Crystal record: Pd6Au5In (P2/m)

Pd6Au5In was built from Pd6Au5Ag (P2/m) by replacing Ag by In.

Method
PBEsol: plane-wave DFT (our DFT code), gave the structure
HSE06: hybrid DFT (our DFT code), relaxed for itself
MACE-MPA-0: machine-learned potential, relaxed for itself
r2SCAN: meta-GGA DFT (our DFT code), relaxed for itself

Computing times, on virtual CPUs of a shared AMD EPYC server
Method | k-points | One run
PBEsol (our DFT code) | 7×6×5 | 78 s on 1 CPU
TM (VASP) | 7×6×5 | not given
r2SCAN (our DFT code) | 7×6×5 | 48 s on 2 CPUs
HSE06 (our DFT code) | 7×6×5 | 64 s on 12 CPUs
MACE-MPA-0 | n/a | under 1 s on 1 CPU
One run is the wall time to compute the 12-atom cell from scratch, at fixed geometry with those k-points, plus any analysis of its bands, orbitals and charges, which differs between methods.

HSE06 tends to make a metal's bands too wide and its moments too large, so a GGA is often nearer to measurement. The density of states is a broadened average over interpolated bands, and can be 20% or more from the value at the Fermi level itself. A review of the runs doubts the density of states from PBEsol (our DFT code), TM (VASP) and r2SCAN (our DFT code), as the average over energy may be far from the value at the Fermi level itself, and can even change the other way.

Properties
Property | PBEsol | HSE06 | MACE-MPA-0 | r2SCAN
Formation energy (eV/atom) | −0.220 | −0.313 | −0.212 | −0.250
Volume per atom (Å³) | 15.92 | 16.42 | 16.89 | 16.37
Bulk modulus (GPa) | 180 | n/a | 137 | 162
Density of states within 0.4 eV of E_F (states/eV per atom) | 0.54 | 0.22 | n/a | 0.39
Shear modulus (GPa) | 44 | n/a | 36 | 40
Debye temperature from elasticity (K) | 228 | n/a | 209 | 218
Highest phonon at Γ (cm⁻¹) | 195 | n/a | 166 | 184

It has no band gap in PBEsol, and the states at the Fermi level are mainly Pd d and Au d. It has none in HSE06 either.

Stability
At 0 K, PBEsol finds no imaginary vibration at the zone centre.

Structure
The crystal is monoclinic (P2/m). Its primitive cell in extended XYZ format, in Å:
12
Lattice="4.679 0 -0.2827 0 5.9203 0 -0.4671 0 6.9248" pbc="T T T"
Pd 0 1.463 0
Pd 0 4.457 0
Pd 1.264 1.478 4.532
Pd 2.948 4.442 2.11
Pd 2.948 1.478 2.11
Pd 1.264 4.442 4.532
In 2.339 0 -0.141
Au 2.339 2.96 -0.141
Au 0.609 0 2.284
Au 3.603 0 4.358
Au 0.611 2.96 2.257
Au 3.601 2.96 4.386